Relaxed structures: CaSiO3

In CaSiO3, one O atom in 36 (site 1 of 9) was replaced by H, S or Se. All runs used one cell of 60 atoms, in which the atoms and the lattice relaxed.

CaSiO3 (P-1), relaxed in PBEsol:
{"group": "P-1", "cell": {"a": 6.641, "b": 6.685, "c": 9.259, "alpha": 69.65, "beta": 83.45, "gamma": 75.88}, "sites": [["Ca", "2i", 0.074, 0.421, 0.3354], ["Ca", "2i", 0.2376, 0.2552, 0.0006], ["Ca", "2i", 0.4088, 0.7659, 0.353], ["O", "2i", 0.0455, 0.728, 0.4045], ["O", "2i", 0.1268, 0.5981, 0.0613], ["O", "2i", 0.1357, 0.0062, 0.8634], ["O", "2i", 0.1416, 0.1111, 0.2639], ["O", "2i", 0.2457, 0.9029, 0.6118], ["O", "2i", 0.2663, 0.4697, 0.7437], ["O", "2i", 0.3868, 0.8434, 0.096], ["O", "2i", 0.4114, 0.3848, 0.4066], ["O", "2i", 0.4558, 0.6893, 0.8655], ["Si", "2i", 0.042, 0.0224, 0.6987], ["Si", "2i", 0.2702, 0.7728, 0.9856], ["Si", "2i", 0.3929, 0.6604, 0.7065]]}

H substituting for O (site 1 of 9) in CaSiO3 (P-1), 1 in 36, spin-polarized, relaxed in PBEsol:
60
Lattice="-5.0454 6.4709 0.099 -0.6158 -3.3373 8.7104 8.2608 6.4975 -0.0137" pbc="T T T"
Si 6.853 8.034 0.127
Ca 1.263 11.345 0.093
Si 0.179 8.019 0.227
O 1.888 4.072 0.591
O 3.492 10.51 0.629
O 4.076 5.76 0.808
O -2.591 5.708 0.874
O 7.481 6.853 1.164
O 5.902 8.925 1.205
O 0.833 6.858 1.271
O -0.762 8.934 1.28
O 6.046 4.274 2.224
O 1.415 1.478 2.261
O -0.595 4.204 2.297
O 3.067 7.893 2.403
Si 0.013 0.729 2.603
Si -1.711 3.075 2.611
Si 4.913 3.164 2.55
Si 1.599 7.296 2.672
Ca 1.552 3.624 2.942
Ca 4.696 6.146 2.957
Ca 3.156 10.197 3.048
Ca -2.303 6.01 3.106
O -1.024 1.769 3.392
O 0.303 -0.569 3.503
O 3.8 3.839 3.509
H 1.693 6.049 3.53
O 0.61 8.364 3.46
O -2.826 3.702 3.595
O 0.723 3.709 5.219
O 5.431 5.923 5.183
O 2.011 1.348 5.344
O -1.218 5.885 5.255
O 2.27 10.175 5.297
O 3.576 7.825 5.378
Ca -1.78 3.572 5.742
Ca 4.879 3.612 5.664
Ca -0.551 -0.584 5.779
Ca 0.976 5.86 6.03
Si 0.976 2.397 6.124
Si -2.338 6.526 6.231
Si 4.296 6.539 6.154
Si 2.549 8.862 6.182
O -0.432 1.66 6.457
O 3.195 5.398 6.484
O 1.15 8.107 6.514
O -3.435 5.382 6.551
O 3.347 0.696 7.528
O 1.75 2.773 7.561
O 4.938 7.175 7.553
O 3.329 9.228 7.616
O 5.212 3.92 7.882
O -1.434 3.898 7.966
O -0.863 -0.902 8.196
O 0.745 5.572 8.301
Si 2.421 1.619 8.597
Ca 1.37 -1.697 8.679
Si -4.246 1.577 8.655
Ca 3.021 4.797 8.745
Ca -0.991 1.477 8.752

S substituting for O (site 1 of 9) in CaSiO3 (P-1), 1 in 36, relaxed in PBEsol:
60
Lattice="-5.0113 6.5808 0.1006 -0.6483 -3.4213 8.7834 8.1943 6.5997 -0.0719" pbc="T T T"
Ca -0.356 4.87 0.082
Si 6.772 8.148 0.07
Si 0.204 8.162 0.183
O 1.892 4.116 0.557
O 3.441 10.779 0.597
O 4.065 5.881 0.705
O -2.52 5.791 0.885
O 7.282 6.924 1.136
O 5.822 9.051 1.136
O 0.939 7.02 1.169
O -0.748 9.024 1.267
O 1.34 1.382 2.239
O 3.22 8.209 2.15
O -0.615 4.183 2.313
O 5.823 4.399 2.256
Si 1.825 7.466 2.507
Si -0.065 0.677 2.607
Si -1.754 3.089 2.616
Si 4.871 3.116 2.567
Ca 4.813 6.449 2.799
Ca 1.498 3.508 3.016
Ca 3.007 10.351 3.03
Ca -2.348 6.029 3.118
O 0.896 8.566 3.304
O -1.117 1.732 3.375
O 0.185 -0.614 3.523
O -2.864 3.733 3.597
O 3.727 3.33 3.658
S 2.291 5.901 3.71
O 5.352 6.085 5.157
O 0.529 3.679 5.306
O -1.319 6.004 5.254
O 1.793 1.284 5.399
O 3.643 8.12 5.444
O 2.199 10.368 5.361
Ca 4.817 3.761 5.644
Ca -1.88 3.631 5.808
Ca -0.601 -0.606 5.862
Ca 0.888 5.943 6.022
Si 4.23 6.723 6.136
Si 0.807 2.369 6.197
Si 2.505 9.043 6.228
Si -2.42 6.619 6.264
O 3.138 5.593 6.52
O 1.134 8.233 6.533
O -0.593 1.629 6.553
O -3.465 5.434 6.616
O 3.258 0.703 7.532
O 1.63 2.75 7.593
O -3.334 0.699 7.655
O -4.921 2.808 7.751
O 5.116 3.993 7.859
O -1.458 3.968 8.003
O -0.88 -0.986 8.319
O 0.686 5.687 8.319
Si 2.349 1.63 8.629
Si -4.242 1.617 8.737
Ca 2.986 4.948 8.702
Ca 1.361 -1.73 8.76
Ca 0.556 8.088 8.81

Se substituting for O (site 1 of 9) in CaSiO3 (P-1), 1 in 36, relaxed in PBEsol:
60
Lattice="-5.001 6.6116 0.1146 -0.6637 -3.4317 8.8232 8.1879 6.6388 -0.0793" pbc="T T T"
Ca -0.31 4.842 0.137
Si 6.768 8.19 0.069
Si 0.19 8.259 0.183
O 1.909 4.129 0.488
O 3.459 10.854 0.609
O 4.099 5.894 0.678
O -2.446 5.757 0.879
O 7.263 6.942 1.121
O 0.909 7.089 1.143
O 5.834 9.076 1.162
O -0.737 9.122 1.285
O 3.235 8.245 2.113
O 1.361 1.318 2.212
O 5.799 4.448 2.312
O -0.574 4.141 2.363
Si 1.828 7.52 2.46
Si -0.047 0.621 2.588
Si 4.863 3.144 2.591
Si -1.726 3.057 2.652
Ca 4.856 6.521 2.76
Ca -2.315 5.99 3.102
Ca 3 10.369 3.075
Ca 1.46 3.342 3.216
O 0.952 8.642 3.284
O -1.067 1.691 3.384
O 0.197 -0.665 3.512
O -2.841 3.695 3.632
O 3.729 3.253 3.714
Se 2.3 5.844 3.71
O -1.365 6.092 5.245
O 5.328 6.139 5.176
O 1.713 1.354 5.422
O 0.445 3.727 5.393
O 2.2 10.444 5.422
O 3.621 8.184 5.477
Ca 4.809 3.811 5.677
Ca -0.633 -0.574 5.88
Ca -1.942 3.691 5.875
Si 2.543 0.096 6.149
Ca 0.827 6.024 6.082
Si 4.196 6.77 6.151
Si 0.743 2.417 6.281
Si 2.506 9.115 6.286
O 3.098 5.644 6.537
O -0.643 1.661 6.646
O -3.497 5.52 6.631
O 1.133 8.309 6.599
O 3.245 0.757 7.502
O 1.62 2.795 7.636
O 4.826 7.307 7.612
O -4.886 2.831 7.806
O 5.085 4.056 7.89
O -1.507 4.106 8.029
O -0.891 -0.992 8.375
O 0.677 5.763 8.373
Si 2.354 1.654 8.642
Ca 2.983 5.033 8.719
Ca 1.351 -1.666 8.782
Si -4.221 1.618 8.78
Ca 0.559 8.137 8.875
